Crystal record: La11Co4In9 (Cmmm)

The starting structure is that of La11Ni4In9 (Cmmm), with Ni replaced by Co.

VASP relaxed the atoms and the lattice in PBE, with PBE PAW potentials (Co, In_d, La), a 520 eV cutoff, Gaussian smearing of 0.1 eV and 2×2×7 k-points along the computed cell's own vectors. The spins are collinear and spin–orbit coupling is left out, so no moment has an orbital part. An atom's moment is the part within a sphere round it, so the atoms' moments needn't add up to the cell's.

Computing times, on virtual CPUs of a shared Intel Xeon server
Method | k-points | Work | Runs | Total CPU time
PBE (VASP) | 2×2×7 | 1 cell of 24 atoms, relaxed | 5 | 12 h
A total includes any relaxation, mostly from another method's geometry, and further runs for band edges, spin states, other properties or references, whose cells and meshes can differ.

The PBE formation energy is against the pure elements, each relaxed by the same method, and has no fitted corrections. In a test on known compounds, such values lay typically 0.05 eV per atom from measured enthalpies, and over 0.18 in one case of ten. It doesn't show whether the crystal is stable against other compounds.

The crystal is orthorhombic (Cmmm). Its 24-atom cell in fractional coordinates:
a, b, c = 13.561, 13.561, 3.839 Å; α, β, γ = 90°, 90°, 112.16°
Co 0.2353 0.4471 0.5
Co 0.7647 0.5529 0.5
Co 0.4471 0.2353 0.5
Co 0.5529 0.7647 0.5
In 0.8347 0.3658 0.5
In 0.1653 0.6342 0.5
In 0.3658 0.8347 0.5
In 0.6342 0.1653 0.5
In 0.0844 0.2215 0.5
In 0.9156 0.7785 0.5
In 0.2215 0.0844 0.5
In 0.7785 0.9156 0.5
In 0.5 0.5 0.5
La 0.3149 0.3149 0
La 0.6851 0.6851 0
La 0 0 0
La 0.0831 0.4189 0
La 0.9169 0.5811 0
La 0.4189 0.0831 0
La 0.5811 0.9169 0
La 0.8393 0.1607 0
La 0.1607 0.8393 0
La 0.6243 0.3757 0
La 0.3757 0.6243 0

Spin moments in μB, in the same order of atoms:
PBE: 0.00 0.00 0.00 0.00 0.00 0.00 0.00 0.00 0.00 0.00 0.00 0.00 0.00 0.00 0.00 0.00 0.00 0.00 0.00 0.00 0.00 0.00 0.00 0.00

Net spin moment of the 24-atom cell: PBE gives 0.00 μB
Formation energy: PBE gives −0.419 eV/atom
Volume: PBE gives 27.24 Å³ per atom

In PBE the state given has no atom with a moment of 0.1 μB or more, and no gap or one of under 0.1 eV. Its spins started with sizes of 2.5 μB on Co. The crystal was first relaxed from a start with parallel spins, and two other patterns of signs were then tried at that geometry. Both ended with much the same moments as the first. An order that wasn't tried may lie lower. The relaxation kept the symmetry of the atoms and their starting spins. Any distortions of under 0.02 Å were then averaged out.